Relaxed structures: LaOs4As12

A uniaxial stress strained LaOs4As12 along [111]. Positive strain is tensile. Indices refer to the conventional cell of the ordered crystal (Im-3). The atoms and the rest of the lattice relaxed, so that the only stress is the imposed one.

LaOs4As12 (Im-3), -0.8% uniaxial strain along [111], relaxed in r2SCAN (VASP):
{"group": "R-3", "cell": {"a": 12.157, "c": 7.37}, "sites": [["As", "18f", 0.0164, 0.8337, 0.3323], ["As", "18f", 0.0514, 0.4507, 0.8005], ["La", "3a", 0, 0, 0], ["Os", "3b", 0, 0, 0.5], ["Os", "9d", 0, 0.5, 0.5]]}

LaOs4As12 (Im-3), -0.8% uniaxial strain along [111], relaxed in PBEsol (VASP):
{"group": "R-3", "cell": {"a": 12.109, "c": 7.339}, "sites": [["As", "18f", 0.0158, 0.8336, 0.3327], ["As", "18f", 0.0513, 0.4503, 0.8], ["La", "3a", 0, 0, 0], ["Os", "3b", 0, 0, 0.5], ["Os", "9d", 0, 0.5, 0.5]]}

LaOs4As12 (Im-3), -1.6% uniaxial strain along [111], relaxed in r2SCAN (VASP):
{"group": "R-3", "cell": {"a": 12.183, "c": 7.31}, "sites": [["As", "18f", 0.0162, 0.8335, 0.3325], ["As", "18f", 0.0517, 0.4506, 0.8015], ["La", "3a", 0, 0, 0], ["Os", "3b", 0, 0, 0.5], ["Os", "9d", 0, 0.5, 0.5]]}

LaOs4As12 (Im-3), -1.6% uniaxial strain along [111], relaxed in PBEsol (VASP):
{"group": "R-3", "cell": {"a": 12.137, "c": 7.28}, "sites": [["As", "18f", 0.0156, 0.8334, 0.3328], ["As", "18f", 0.0518, 0.4503, 0.8011], ["La", "3a", 0, 0, 0], ["Os", "3b", 0, 0, 0.5], ["Os", "9d", 0, 0.5, 0.5]]}

LaOs4As12 (Im-3), -2.4% uniaxial strain along [111], relaxed in r2SCAN (VASP):
{"group": "R-3", "cell": {"a": 12.21, "c": 7.251}, "sites": [["As", "18f", 0.016, 0.8333, 0.3327], ["As", "18f", 0.0521, 0.4505, 0.8025], ["La", "3a", 0, 0, 0], ["Os", "3b", 0, 0, 0.5], ["Os", "9d", 0, 0.5, 0.5]]}

LaOs4As12 (Im-3), -2.4% uniaxial strain along [111], relaxed in PBEsol (VASP):
{"group": "R-3", "cell": {"a": 12.166, "c": 7.221}, "sites": [["As", "18f", 0.0154, 0.8332, 0.333], ["As", "18f", 0.0522, 0.4502, 0.8023], ["La", "3a", 0, 0, 0], ["Os", "3b", 0, 0, 0.5], ["Os", "9d", 0, 0.5, 0.5]]}

LaOs4As12 (Im-3), -2.4% uniaxial strain along [111], other dimensions held, relaxed in r2SCAN (VASP):
{"group": "R-3", "cell": {"a": 12.132, "c": 7.251}, "sites": [["As", "18f", 0.0163, 0.8333, 0.3329], ["As", "18f", 0.0517, 0.4505, 0.8023], ["La", "3a", 0, 0, 0], ["Os", "3b", 0, 0, 0.5], ["Os", "9d", 0, 0.5, 0.5]]}

LaOs4As12 (Im-3), -2.4% uniaxial strain along [111], other dimensions held, relaxed in PBEsol (VASP):
{"group": "R-3", "cell": {"a": 12.082, "c": 7.221}, "sites": [["As", "18f", 0.0158, 0.8332, 0.3331], ["As", "18f", 0.0517, 0.4502, 0.802], ["La", "3a", 0, 0, 0], ["Os", "3b", 0, 0, 0.5], ["Os", "9d", 0, 0.5, 0.5]]}
